Relaxed structures: Ni2PAs

A uniaxial stress strained Ni2PAs along [010]. Positive strain is tensile. Indices refer to the conventional cell of the ordered crystal (Amm2). On the hexagonal axes of the simpler crystal in which P and As aren't told apart, [010] is of the type <11-20>. The atoms and the rest of the lattice relaxed, so that the only stress is the imposed one.

Ni2PAs (Amm2), +1.5% uniaxial strain along [010], relaxed in PBEsol (VASP):
{"group": "Amm2", "cell": {"a": 4.892, "b": 3.547, "c": 18.077}, "sites": [["As", "2a", 0, 0, 0.2242], ["As", "2a", 0, 0, 0.5539], ["As", "2b", 0.5, 0, 0.1098], ["Ni", "4c", 0.2523, 0, 0.9907], ["Ni", "4c", 0.2525, 0, 0.338], ["Ni", "4c", 0.2536, 0, 0.6714], ["P", "2a", 0, 0, 0.8856], ["P", "2b", 0.5, 0, 0.445], ["P", "2b", 0.5, 0, 0.7813]]}

Ni2PAs (Amm2), +3% uniaxial strain along [010], relaxed in PBEsol (VASP):
{"group": "Amm2", "cell": {"a": 4.875, "b": 3.6, "c": 17.961}, "sites": [["As", "2a", 0, 0, 0.2232], ["As", "2a", 0, 0, 0.553], ["As", "2b", 0.5, 0, 0.1107], ["Ni", "4c", 0.2523, 0, 0.9907], ["Ni", "4c", 0.2524, 0, 0.3381], ["Ni", "4c", 0.2534, 0, 0.6714], ["P", "2a", 0, 0, 0.8847], ["P", "2b", 0.5, 0, 0.4459], ["P", "2b", 0.5, 0, 0.7821]]}

Ni2PAs (Amm2), +4.5% uniaxial strain along [010], relaxed in PBEsol (VASP):
{"group": "Amm2", "cell": {"a": 4.857, "b": 3.652, "c": 17.852}, "sites": [["As", "2a", 0, 0, 0.2222], ["As", "2a", 0, 0, 0.5522], ["As", "2b", 0.5, 0, 0.1116], ["Ni", "4c", 0.2522, 0, 0.9906], ["Ni", "4c", 0.2522, 0, 0.3381], ["Ni", "4c", 0.2533, 0, 0.6715], ["P", "2a", 0, 0, 0.8839], ["P", "2b", 0.5, 0, 0.4468], ["P", "2b", 0.5, 0, 0.7828]]}

Ni2PAs (Amm2), +4.5% uniaxial strain along [010], other dimensions held, relaxed in PBEsol (VASP):
{"group": "Amm2", "cell": {"a": 4.908, "b": 3.652, "c": 18.211}, "sites": [["As", "2a", 0, 0, 0.2233], ["As", "2a", 0, 0, 0.553], ["As", "2b", 0.5, 0, 0.1109], ["Ni", "4c", 0.2522, 0, 0.3382], ["Ni", "4c", 0.2524, 0, 0.9902], ["Ni", "4c", 0.2534, 0, 0.6717], ["P", "2a", 0, 0, 0.885], ["P", "2b", 0.5, 0, 0.4457], ["P", "2b", 0.5, 0, 0.7819]]}
